Relaxed structures: CoPdGe2

Films of CoPdGe2 with (001) faces were cut to different thicknesses. Each has the bulk's composition, and bare surfaces. The in-plane lattice was held at the bulk's, and all atoms relaxed.

The (001) surface of CoPdGe2 (P21), 4.9 Å film, relaxed in PBEsol (GPAW):
8
Lattice="4.7535 0 0 0 4.7707 0 0 0 16.5825" pbc="T T F"
Pd 1.673 0.505 6.811
Ge 0.747 2.902 6.808
Ge 4.008 0.518 7.36
Co 3.078 2.883 7.632
Co 0.702 1.848 8.95
Ge 1.631 4.212 9.222
Ge 3.124 1.828 9.775
Pd 4.05 4.226 9.771

The (001) surface of CoPdGe2 (P21), 9.7 Å film, relaxed in PBEsol (GPAW):
16
Lattice="4.7535 0 0 0 4.7707 0 0 0 21.4469" pbc="T T F"
Pd 1.688 0.651 6.785
Ge 0.727 2.964 6.775
Ge 4.016 0.595 7.43
Co 3.078 3.013 7.782
Ge 1.594 4.314 9.025
Co 0.686 1.897 9.104
Ge 3.12 1.974 9.888
Pd 4.105 4.302 10.042
Pd 1.728 0.388 11.405
Ge 0.743 2.716 11.559
Co 3.063 2.793 12.343
Ge 3.97 0.376 12.421
Co 0.701 1.677 13.665
Ge 1.64 4.096 14.017
Ge 3.104 1.726 14.672
Pd 4.065 4.039 14.662

The (001) surface of CoPdGe2 (P21), 14.6 Å film, relaxed in PBEsol (GPAW):
24
Lattice="4.7535 0 0 0 4.7707 0 0 0 26.3114" pbc="T T F"
Ge 0.739 2.957 6.744
Pd 1.703 0.65 6.783
Ge 4.034 0.589 7.403
Co 3.081 3.03 7.769
Ge 1.572 4.301 9.02
Co 0.676 1.887 9.094
Ge 3.122 1.941 9.829
Pd 4.103 4.253 10.099
Pd 1.746 0.462 11.396
Ge 0.737 2.725 11.57
Ge 3.977 0.422 12.461
Co 3.03 2.896 12.537
Co 0.654 1.754 13.774
Ge 1.601 4.228 13.851
Ge 3.114 1.925 14.742
Pd 4.123 4.188 14.916
Pd 1.727 0.397 16.212
Ge 0.745 2.709 16.482
Co 3.053 2.763 17.217
Ge 3.949 0.349 17.291
Co 0.704 1.62 18.543
Ge 1.657 4.061 18.908
Pd 4.079 4 19.528
Ge 3.116 1.693 19.567
